Relaxed structures: Pt5Ni3Si8

In Pt5Ni3Si8, one Ni atom in 6 (site 1 of 3) was replaced by Co or Ru. All runs used one cell of 32 atoms, in which the atoms and the lattice relaxed.

Pt5Ni3Si8 (Pm), relaxed in r2SCAN:
{"group": "Pm", "cell": {"a": 5.445, "b": 3.496, "c": 11.686, "beta": 90.0}, "sites": [["Ni", "1a", 0.0034, 0, 0.5946], ["Ni", "1a", 0.4984, 0, 0.6507], ["Ni", "1b", 0.5006, 0.5, 0.3518], ["Pt", "1a", 0.001, 0, 0.1002], ["Pt", "1a", 0.4993, 0, 0.1598], ["Pt", "1b", 0.0018, 0.5, 0.4114], ["Pt", "1b", 0.4977, 0.5, 0.8372], ["Pt", "1b", 0.9969, 0.5, 0.8984], ["Si", "1a", 0.3187, 0, 0.9557], ["Si", "1a", 0.3366, 0, 0.467], ["Si", "1a", 0.8052, 0, 0.3042], ["Si", "1a", 0.8275, 0, 0.772], ["Si", "1b", 0.1835, 0.5, 0.2205], ["Si", "1b", 0.1838, 0.5, 0.6912], ["Si", "1b", 0.6684, 0.5, 0.5463], ["Si", "1b", 0.6773, 0.5, 0.039]]}

Pt5Ni3Si8 (Pm), relaxed in PBEsol:
{"group": "Pm", "cell": {"a": 5.423, "b": 3.49, "c": 11.625, "beta": 90.01}, "sites": [["Ni", "1a", 0.0001, 0, 0.5933], ["Ni", "1a", 0.4951, 0, 0.6515], ["Ni", "1b", 0.5034, 0.5, 0.3512], ["Pt", "1a", 0.4967, 0, 0.1605], ["Pt", "1a", 0.9982, 0, 0.0997], ["Pt", "1b", 0.0048, 0.5, 0.4126], ["Pt", "1b", 0.5001, 0.5, 0.8361], ["Pt", "1b", 0.9993, 0.5, 0.8989], ["Si", "1a", 0.3193, 0, 0.9551], ["Si", "1a", 0.3373, 0, 0.466], ["Si", "1a", 0.8047, 0, 0.3054], ["Si", "1a", 0.8276, 0, 0.7724], ["Si", "1b", 0.1825, 0.5, 0.2202], ["Si", "1b", 0.1841, 0.5, 0.6895], ["Si", "1b", 0.6702, 0.5, 0.5482], ["Si", "1b", 0.6766, 0.5, 0.0395]]}

Co substituting for Ni (site 1 of 3) in Pt5Ni3Si8 (Pm), 1 in 6, relaxed in r2SCAN:
32
Lattice="-5.4161 -3.4954 -0.0023 5.4161 -3.4954 0.0023 0.0049 3.4954 11.7135" pbc="T T T"
Si -1.72 -3.495 0.524
Si 3.689 -3.495 0.518
Pt 0.015 -5.251 1.198
Pt 0.015 -1.739 1.198
Pt 2.717 -1.753 1.904
Pt -2.7 -1.742 1.901
Si 0.935 -3.495 2.666
Si 0.956 0 2.689
Si -1.026 -5.222 3.632
Si -1.026 -1.769 3.632
Co -2.702 -3.495 4.111
Ni 2.719 -3.495 4.089
Ni -0.006 -3.495 4.749
Ni -0.016 0 4.747
Si -3.612 -1.764 5.294
Si 1.804 -1.731 5.296
Si -1.83 -3.495 6.226
Si -1.823 0 6.233
Pt -0.004 -1.749 6.894
Pt -0.004 1.749 6.894
Ni 2.71 -1.752 7.59
Ni -2.706 -1.744 7.588
Si 1.069 0 8.142
Si 1.058 -3.495 8.153
Si -0.986 -1.746 9.129
Si -0.986 1.746 9.129
Pt -2.696 0 9.841
Pt 2.72 0 9.842
Pt 0.003 -3.495 10.539
Pt 0.003 0 10.541
Si 1.754 -1.746 11.263
Si 1.754 1.746 11.263

Co substituting for Ni (site 1 of 3) in Pt5Ni3Si8 (Pm), 1 in 6, relaxed in PBEsol:
32
Lattice="-5.3952 -3.4907 -0.0017 5.3952 -3.4907 0.0017 0.0035 3.4907 11.6493" pbc="T T T"
Si -1.716 -3.491 0.531
Si 3.672 -3.491 0.522
Pt 0.004 -5.244 1.185
Pt 0.004 -1.737 1.185
Pt 2.695 -1.751 1.905
Pt -2.701 -1.739 1.903
Si 0.93 -3.491 2.646
Si 0.948 0 2.669
Si -1.023 -5.212 3.633
Si -1.023 -1.769 3.633
Co -2.68 -3.491 4.081
Ni 2.725 -3.491 4.058
Ni 0.017 -3.491 4.738
Ni -0.005 0 4.735
Si -3.61 -1.762 5.243
Si 1.785 -1.728 5.245
Si -1.826 -3.491 6.203
Si -1.821 0 6.214
Pt -0.02 -1.748 6.842
Pt -0.02 1.748 6.842
Ni -2.71 -1.742 7.554
Ni 2.685 -1.749 7.556
Si 1.056 -3.491 8.094
Si 1.065 0 8.083
Si -0.977 -1.743 9.083
Si -0.977 1.743 9.083
Pt -2.673 0 9.779
Pt 2.722 0 9.779
Pt 0.016 -3.491 10.488
Pt 0.016 0 10.49
Si 1.751 -1.744 11.194
Si 1.751 1.744 11.194

Ru substituting for Ni (site 1 of 3) in Pt5Ni3Si8 (Pm), 1 in 6, relaxed in r2SCAN:
32
Lattice="-5.4281 -3.5072 -0.0032 5.4281 -3.5072 0.0032 0.0068 3.5072 11.7821" pbc="T T T"
Si -1.734 -3.507 0.523
Si 3.708 -3.507 0.487
Pt 0.016 -5.257 1.192
Pt 0.016 -1.758 1.192
Pt 2.726 -1.795 1.858
Pt -2.702 -1.712 1.855
Si 0.956 -3.507 2.676
Si 0.902 0 2.656
Si -1.011 -5.246 3.618
Si -1.011 -1.768 3.618
Ru -2.713 -3.507 4.134
Ni 2.739 -3.507 4.109
Ni 0.027 -3.507 4.782
Ni -0.038 0 4.769
Si 1.792 -1.795 5.373
Si -3.636 -1.713 5.37
Si -1.82 -3.507 6.338
Si -1.811 0 6.276
Pt -0.01 -1.759 6.961
Pt -0.01 1.759 6.961
Ni 2.718 -1.778 7.662
Ni -2.71 -1.729 7.659
Si 1.059 -3.507 8.225
Si 1.078 0 8.187
Si -0.99 -1.745 9.2
Si -0.99 1.745 9.2
Pt -2.702 0 9.908
Pt 2.727 0 9.882
Pt 0.005 -3.507 10.598
Pt 0.006 0 10.609
Si 1.76 -1.74 11.317
Si 1.76 1.74 11.317

Ru substituting for Ni (site 1 of 3) in Pt5Ni3Si8 (Pm), 1 in 6, relaxed in PBEsol:
32
Lattice="-5.4072 -3.5037 -0.0021 5.4072 -3.5037 0.0021 0.0044 3.5037 11.7133" pbc="T T T"
Si -1.731 -3.504 0.533
Si 3.693 -3.504 0.49
Pt 0.005 -5.25 1.179
Pt 0.005 -1.757 1.179
Pt 2.704 -1.797 1.86
Pt -2.703 -1.707 1.858
Si 0.899 0 2.632
Si 0.948 -3.504 2.659
Si -1.006 -5.244 3.618
Si -1.006 -1.764 3.618
Ru -2.695 -3.504 4.105
Ni 2.748 -3.504 4.074
Ni 0.036 -3.504 4.769
Ni -0.021 0 4.755
Si 1.772 -1.795 5.32
Si -3.635 -1.709 5.318
Si -1.82 -3.504 6.313
Si -1.807 0 6.251
Pt -0.027 -1.757 6.905
Pt -0.027 1.757 6.905
Ni 2.692 -1.779 7.624
Ni -2.716 -1.724 7.622
Si 1.074 0 8.123
Si 1.054 -3.504 8.163
Si -0.981 -1.742 9.151
Si -0.981 1.742 9.151
Pt -2.68 0 9.844
Pt 2.728 0 9.813
Pt 0.018 -3.504 10.542
Pt 0.018 0 10.554
Si 1.756 -1.738 11.243
Si 1.756 1.738 11.243
